Computed properties of Hf3ZrCN3 (Pm)

The starting structure is that of HfN (P6_3/mmc), with 1/4 of the Hf replaced by Zr and 1/4 of the N replaced by C in one ordered arrangement.

PBEsol: plane-wave DFT (VASP), gave the structure
PET-OMAD-S: machine-learned potential, relaxed for itself

Computing times, on virtual CPUs of a shared server
Method | k-points | One run
PBEsol (VASP) | 7×12×7 | 4.1 min on 2 CPUs
PET-OMAD-S | n/a | under 1 s on 1 CPU
One run is the wall time to compute the 8-atom cell from scratch, at fixed geometry with those k-points, plus any analysis of its bands, orbitals and charges, which differs between methods.

The density of states is a broadened average over interpolated bands, and can be 20% or more from the value at the Fermi level itself. The formation energy's elemental references include diamond-cubic C. The k-mesh alone can make changes of about 3% in the density of states, so its trend here is hardly resolved.

The crystal is monoclinic, Pm (No. 6), with a = 5.428 Å, b = 3.157 Å, c = 5.457 Å, β = 90.1°. Its sites are C 1a (0.501, 0, 0.002); N 1a (0.999, 0, 0.003), 1b (0.997, 1/2, 0.496), 1b (0.503, 1/2, 0.498); Zr 1a (0.252, 0, 0.667); Hf 1b (0.254, 1/2, 0.167), 1a (0.748, 0, 0.333), 1b (0.747, 1/2, 0.834).

At 0 K, PET-OMAD-S finds no imaginary vibration in a supercell of 64 atoms.

Property | PBEsol | PET-OMAD-S
Formation energy (eV/atom) | −1.667 | −1.650
Volume per atom (Å³) | 11.69 | 11.69
Bulk modulus (GPa) | n/a | 227
Density of states at E_F (states/eV per atom) | 0.27 | n/a

It has no band gap in PBEsol, and the states at the Fermi level are mainly Hf d and Zr d.